Relaxed structures: BaScAuSe3

Films of BaScAuSe3 with (010) faces were cut to different thicknesses. Each has the bulk's composition, and bare surfaces. Indices refer to the conventional cell of the ordered crystal (P21/m). The in-plane lattice was held at the bulk's, and all atoms relaxed.

The (010) surface of BaScAuSe3 (P21/m), 4.1 Å film, relaxed in HSE06:
12
Lattice="9.4707 -0.0069 0 -2.4128 7.9413 0 0 0 15.0307" pbc="T T F"
Se -0.772 3.202 5.907
Se -1.061 7.453 5.953
Au 3.641 0.099 6.749
Ba 5.619 5.854 7.029
Sc -0.138 5.379 7.111
Se 4.671 2.392 7.38
Se 2.387 5.543 7.65
Sc 7.196 2.556 7.92
Ba 1.438 2.08 8.002
Au 3.417 7.836 8.282
Se 8.119 0.481 9.078
Se 7.83 4.733 9.123

The (010) surface of BaScAuSe3 (P21/m), 4.1 Å film, relaxed in PBEsol:
12
Lattice="9.3795 -0.0021 0 -2.3859 7.7693 0 0 0 15.0307" pbc="T T F"
Se -0.871 3.128 5.896
Se -1.067 7.372 5.966
Au 3.579 0.128 6.821
Ba 5.625 5.685 6.982
Sc -0.126 5.272 7.061
Se 4.583 2.386 7.534
Se 2.411 5.381 7.496
Ba 1.369 2.082 8.049
Sc 7.12 2.495 7.97
Au 3.414 7.639 8.209
Se 8.06 0.395 9.065
Se 7.864 4.64 9.135

The (010) surface of BaScAuSe3 (P21/m), 4.1 Å film, relaxed in r2SCAN:
12
Lattice="9.4838 -0.0198 0 -2.427 7.9534 0 0 0 15.0307" pbc="T T F"
Se -0.767 3.213 5.909
Se -1.06 7.471 5.966
Au 3.635 0.127 6.792
Ba 5.617 5.831 6.996
Sc -0.142 5.389 7.125
Se 4.68 2.422 7.34
Se 2.377 5.511 7.691
Sc 7.199 2.544 7.906
Ba 1.44 2.103 8.035
Au 3.421 7.806 8.239
Se 8.116 0.462 9.064
Se 7.824 4.721 9.122

The (010) surface of BaScAuSe3 (P21/m), 6.1 Å film, relaxed in HSE06:
18
Lattice="9.4707 -0.0069 0 -2.4128 7.9413 0 0 0 17.0615" pbc="T T F"
Se 5.391 1.168 5.971
Se -0.054 3.772 6.404
Ba 5.189 6.671 6.355
Se -1.062 7.343 6.54
Sc 7.289 2.642 6.899
Au 1.323 6.862 7.048
Se 8.279 0.884 8.531
Au 5.259 1.057 8.531
Ba 1.775 2.002 8.531
Se 6.299 4.463 8.531
Sc -0.672 5.516 8.531
Se 2.983 5.611 8.531
Au 1.323 6.862 10.013
Sc 7.289 2.642 10.163
Se -1.062 7.343 10.521
Se -0.054 3.772 10.658
Ba 5.189 6.671 10.706
Se 5.391 1.168 11.09

The (010) surface of BaScAuSe3 (P21/m), 6.1 Å film, relaxed in PBEsol:
18
Lattice="9.3795 -0.0021 0 -2.3859 7.7693 0 0 0 17.0615" pbc="T T F"
Se 5.311 1.108 5.983
Se -0.042 3.71 6.419
Ba 5.131 6.492 6.366
Se -1.066 7.232 6.55
Sc 7.216 2.576 6.916
Au 1.314 6.753 7.06
Se 8.233 0.833 8.531
Au 5.24 1.016 8.531
Ba 1.793 1.994 8.531
Se 6.23 4.384 8.531
Sc -0.645 5.413 8.531
Se 2.953 5.451 8.531
Au 1.314 6.753 10.001
Sc 7.216 2.576 10.145
Se -1.066 7.232 10.512
Se -0.042 3.71 10.642
Ba 5.131 6.492 10.695
Se 5.311 1.108 11.078

The (010) surface of BaScAuSe3 (P21/m), 6.1 Å film, relaxed in r2SCAN:
18
Lattice="9.4838 -0.0198 0 -2.427 7.9534 0 0 0 17.0615" pbc="T T F"
Se 5.374 1.165 5.975
Ba 5.194 6.667 6.341
Se -0.067 3.773 6.397
Se -1.056 7.369 6.528
Sc 7.284 2.632 6.908
Au 1.311 6.843 7.067
Se 8.295 0.872 8.531
Au 5.235 1.069 8.531
Ba 1.806 2.018 8.531
Se 6.312 4.472 8.531
Sc -0.67 5.524 8.531
Se 2.995 5.593 8.531
Au 1.311 6.843 9.994
Sc 7.284 2.632 10.154
Se -1.056 7.369 10.534
Se -0.067 3.773 10.665
Ba 5.194 6.667 10.721
Se 5.374 1.165 11.087

The (010) surface of BaScAuSe3 (P21/m), 8.1 Å film, relaxed in HSE06:
24
Lattice="9.4707 -0.0069 0 -2.4128 7.9413 0 0 0 19.0922" pbc="T T F"
Se 5.406 1.259 6.008
Se -0.105 3.489 6.2
Se -1.035 7.124 6.287
Ba 5.212 6.625 6.637
Au 1.448 7.265 6.744
Sc 7.297 2.531 7.223
Ba 1.793 1.813 8.034
Sc -0.285 5.385 8.084
Se 2.538 5.538 8.301
Au 5.043 1.278 8.619
Se 6.658 4.506 8.647
Se 7.978 0.774 8.947
Se -0.92 7.161 10.145
Se 0.4 3.429 10.445
Au 2.014 6.656 10.473
Se 4.519 2.397 10.791
Sc 7.342 2.549 11.008
Ba 5.265 6.122 11.059
Sc -0.239 5.404 11.87
Au 5.61 0.669 12.348
Ba 1.846 1.309 12.456
Se 8.093 0.811 12.805
Se 7.163 4.445 12.893
Se 1.652 6.675 13.084

The (010) surface of BaScAuSe3 (P21/m), 8.1 Å film, relaxed in PBEsol:
24
Lattice="9.3795 -0.0021 0 -2.3859 7.7693 0 0 0 19.0922" pbc="T T F"
Se 5.526 1.204 5.923
Se 0.041 3.412 6.288
Se -0.88 7.026 6.384
Ba 5.276 6.461 6.612
Au 1.599 7.167 6.832
Sc 7.325 2.468 7.239
Ba 2.031 1.867 8.111
Sc -0.164 5.278 8.169
Se 2.63 5.408 8.406
Au 5.301 1.024 8.745
Se 6.634 4.415 8.667
Se 7.957 0.684 8.969
Se -0.964 7.084 10.124
Au 1.692 6.743 10.347
Se 0.359 3.352 10.425
Se 4.363 2.359 10.687
Sc 7.158 2.489 10.924
Ba 4.963 5.9 10.981
Sc -0.331 5.299 11.853
Au 5.395 0.6 12.261
Ba 1.717 1.306 12.481
Se 7.873 0.741 12.708
Se 6.953 4.355 12.805
Se 1.468 6.563 13.169

The (010) surface of BaScAuSe3 (P21/m), 8.1 Å film, relaxed in r2SCAN:
24
Lattice="9.4838 -0.0198 0 -2.427 7.9534 0 0 0 19.0922" pbc="T T F"
Se 5.354 1.276 6.01
Se -0.164 3.479 6.193
Se -1.046 7.144 6.249
Ba 5.197 6.633 6.617
Au 1.429 7.253 6.786
Sc 7.254 2.519 7.249
Ba 1.786 1.823 8.011
Sc -0.322 5.396 8.054
Se 2.538 5.518 8.291
Au 4.989 1.285 8.625
Se 6.639 4.525 8.638
Se 7.962 0.757 8.958
Se -0.905 7.177 10.134
Se 0.417 3.408 10.454
Au 2.068 6.649 10.467
Se 4.518 2.415 10.801
Sc 7.378 2.537 11.039
Ba 5.271 6.11 11.082
Sc -0.197 5.415 11.843
Au 5.628 0.68 12.307
Ba 1.86 1.301 12.476
Se 8.103 0.789 12.843
Se 7.221 4.455 12.899
Se 1.702 6.658 13.082

The (010) surface of BaScAuSe3 (P21/m), 10.2 Å film, relaxed in HSE06:
30
Lattice="9.4707 -0.0069 0 -2.4128 7.9413 0 0 0 21.123" pbc="T T F"
Se 5.889 1.213 5.254
Au 3.789 0.233 6.072
Ba 5.208 6.643 6.315
Se 0.106 3.546 6.413
Se -0.882 7.222 6.482
Sc 7.35 2.541 6.911
Se 2.542 5.841 8.248
Sc -0.252 5.424 8.324
Se 6.583 4.439 8.429
Ba 1.735 1.732 8.452
Se 7.93 0.783 8.713
Au 5.145 0.442 8.838
Se 4.466 2.213 10.561
Sc 7.145 2.595 10.561
Se 0.102 3.636 10.561
Ba 4.865 6.037 10.561
Au 1.435 6.522 10.561
Se -1.049 7.05 10.561
Au 5.145 0.442 12.285
Se 7.93 0.783 12.41
Ba 1.735 1.732 12.671
Se 6.583 4.439 12.694
Sc -0.252 5.424 12.799
Se 2.542 5.841 12.875
Sc 7.35 2.541 14.212
Se -0.882 7.222 14.641
Se 0.106 3.546 14.71
Ba 5.208 6.643 14.808
Au 3.789 0.233 15.051
Se 5.889 1.213 15.869

The (010) surface of BaScAuSe3 (P21/m), 10.2 Å film, relaxed in PBEsol:
30
Lattice="9.3795 -0.0021 0 -2.3859 7.7693 0 0 0 21.123" pbc="T T F"
Se 5.751 1.136 5.409
Au 3.754 0.09 6.358
Se 0.094 3.497 6.435
Ba 5.128 6.421 6.39
Se -0.975 7.102 6.551
Sc 7.288 2.466 6.987
Se 2.505 5.645 8.302
Sc -0.24 5.363 8.368
Ba 1.773 1.8 8.471
Se 6.533 4.351 8.484
Au 5.241 0.521 8.802
Se 7.91 0.702 8.752
Se 4.392 2.202 10.561
Sc 7.054 2.511 10.561
Se 0.082 3.583 10.561
Ba 4.787 5.868 10.561
Au 1.456 6.548 10.561
Se -1.027 6.99 10.561
Au 5.241 0.521 12.321
Se 7.91 0.702 12.371
Se 6.533 4.351 12.639
Ba 1.773 1.8 12.652
Sc -0.24 5.363 12.755
Se 2.505 5.645 12.821
Sc 7.288 2.466 14.136
Se -0.975 7.102 14.572
Se 0.094 3.497 14.688
Ba 5.128 6.421 14.733
Au 3.754 0.09 14.765
Se 5.751 1.136 15.714

The (010) surface of BaScAuSe3 (P21/m), 10.2 Å film, relaxed in r2SCAN:
30
Lattice="9.4838 -0.0198 0 -2.427 7.9534 0 0 0 21.123" pbc="T T F"
Se 5.891 1.212 5.245
Au 3.812 0.244 6.121
Ba 5.215 6.637 6.303
Se 0.085 3.558 6.389
Se -0.884 7.245 6.475
Sc 7.348 2.535 6.914
Se 2.555 5.8 8.233
Sc -0.255 5.443 8.307
Ba 1.751 1.767 8.435
Se 6.587 4.436 8.433
Se 7.948 0.777 8.704
Au 5.057 0.393 8.833
Se 4.491 2.185 10.561
Sc 7.188 2.583 10.561
Se 0.112 3.647 10.561
Ba 4.879 6.069 10.561
Au 1.412 6.48 10.561
Se -1.053 7.084 10.561
Au 5.057 0.393 12.29
Se 7.948 0.777 12.419
Ba 1.751 1.767 12.688
Se 6.587 4.436 12.69
Sc -0.255 5.443 12.816
Se 2.555 5.8 12.89
Sc 7.348 2.535 14.209
Se -0.884 7.245 14.648
Se 0.085 3.558 14.734
Ba 5.215 6.637 14.82
Au 3.812 0.244 15.002
Se 5.891 1.212 15.878
